Relaxed structures: PtTa2S6

In PtTa2S6, one S atom in 18 (site 1 of 3) was replaced by P or As. All runs used one cell of 27 atoms, in which the atoms and the lattice relaxed.

P substituting for S (site 1 of 3) in PtTa2S6 (C2/m), 1 in 18, relaxed in r2SCAN+D3(BJ):
27
Lattice="5.9433 -4.8751 0.1674 5.9433 4.8751 0.1674 -4.5974 0 8.8509" pbc="T T T"
Pt 5.936 -1.625 0.209
S 1.992 -0.003 1.183
S 7.944 -1.625 1.364
S 7.935 1.628 1.351
S -0.967 0.018 2.125
P 4.894 -1.625 2.297
S 4.976 1.608 2.293
Ta 0.853 -1.625 2.662
Ta 0.867 1.644 2.671
Ta 6.81 -0.019 2.839
S 1.938 -3.246 4.185
S 1.938 -0.004 4.185
S 1.954 3.25 4.2
S 5.366 -3.244 4.997
S 5.366 -0.006 4.997
S 5.366 3.25 5.007
Ta 0.514 -0.006 6.362
Ta 6.439 -1.625 6.521
Ta 6.457 1.631 6.529
S 2.324 -1.625 6.859
S 2.312 1.624 6.891
S 8.256 0.001 7.058
S -0.648 -1.625 7.828
S -0.664 1.623 7.813
S 5.28 0.002 7.98
Pt 1.334 1.622 9.013
Pt 7.278 0.003 9.181

P substituting for S (site 1 of 3) in PtTa2S6 (C2/m), 1 in 18, relaxed in rVV10:
27
Lattice="5.9966 -4.9352 0.1642 5.9966 4.9352 0.1642 -4.6474 0 8.992" pbc="T T T"
Pt 5.988 -1.645 0.21
S 2.026 -0.003 1.207
S 8.034 -1.645 1.387
S 8.023 1.648 1.372
S -0.983 0.018 2.163
P 4.927 -1.645 2.331
S 5.013 1.627 2.327
Ta 0.862 -1.645 2.701
Ta 0.877 1.665 2.712
Ta 6.874 -0.02 2.876
S 1.964 -3.286 4.247
S 1.964 -0.004 4.247
S 1.979 3.29 4.264
S 5.399 -3.284 5.069
S 5.399 -0.006 5.069
S 5.398 3.29 5.079
Ta 0.509 -0.007 6.461
Ta 6.485 -1.645 6.616
Ta 6.506 1.652 6.625
S 2.345 -1.645 6.957
S 2.332 1.644 6.991
S 8.328 0.001 7.156
S -0.679 -1.645 7.941
S -0.697 1.643 7.925
S 5.3 0.002 8.089
Pt 1.337 1.641 9.151
Pt 7.333 0.004 9.315

As substituting for S (site 1 of 3) in PtTa2S6 (C2/m), 1 in 18, relaxed in r2SCAN+D3(BJ):
27
Lattice="5.9745 -4.8791 0.1784 5.9745 4.8791 0.1784 -4.6038 0 8.8491" pbc="T T T"
Pt 5.967 -4.871 0.178
Pt 5.952 -1.626 0.183
Pt 5.967 1.618 0.178
S 1.998 -0.003 1.184
S 7.944 -1.626 1.369
S 7.973 1.63 1.362
S -0.961 0.023 2.133
As 4.802 -1.626 2.336
S 5.013 1.604 2.311
Ta 0.856 -1.626 2.661
Ta 0.889 1.632 2.684
Ta 6.863 -0.005 2.862
S 1.961 -3.245 4.183
S 1.961 -0.007 4.183
S 1.971 3.253 4.2
S 5.424 -3.248 5.021
S 5.424 -0.005 5.021
S 5.423 3.253 5.022
Ta 0.543 -0.009 6.368
Ta 6.5 -1.626 6.544
Ta 6.517 1.636 6.547
S 2.355 -1.626 6.85
S 2.34 1.624 6.902
S 8.314 0.003 7.081
S -0.637 -1.626 7.814
S -0.634 1.625 7.824
S 5.341 0.002 8.002

As substituting for S (site 1 of 3) in PtTa2S6 (C2/m), 1 in 18, relaxed in rVV10:
27
Lattice="6.0305 -4.9393 0.1791 6.0305 4.9393 0.1791 -4.65 0 8.9854" pbc="T T T"
Pt 6.021 -4.929 0.179
Pt 6.006 -1.646 0.187
Pt 6.021 1.636 0.179
S 2.033 -0.004 1.206
S 8.035 -1.646 1.395
S 8.063 1.65 1.385
S -0.978 0.027 2.171
As 4.825 -1.646 2.379
S 5.053 1.62 2.351
Ta 0.863 -1.646 2.698
Ta 0.906 1.651 2.726
Ta 6.936 -0.004 2.905
S 1.992 -3.284 4.244
S 1.992 -0.009 4.244
S 2.002 3.293 4.263
S 5.464 -3.288 5.097
S 5.464 -0.005 5.097
S 5.462 3.293 5.098
Ta 0.544 -0.01 6.466
Ta 6.555 -1.646 6.644
Ta 6.575 1.657 6.646
S 2.383 -1.646 6.945
S 2.365 1.644 7.002
S 8.395 0.003 7.181
S -0.663 -1.646 7.925
S -0.661 1.644 7.935
S 5.369 0.002 8.114
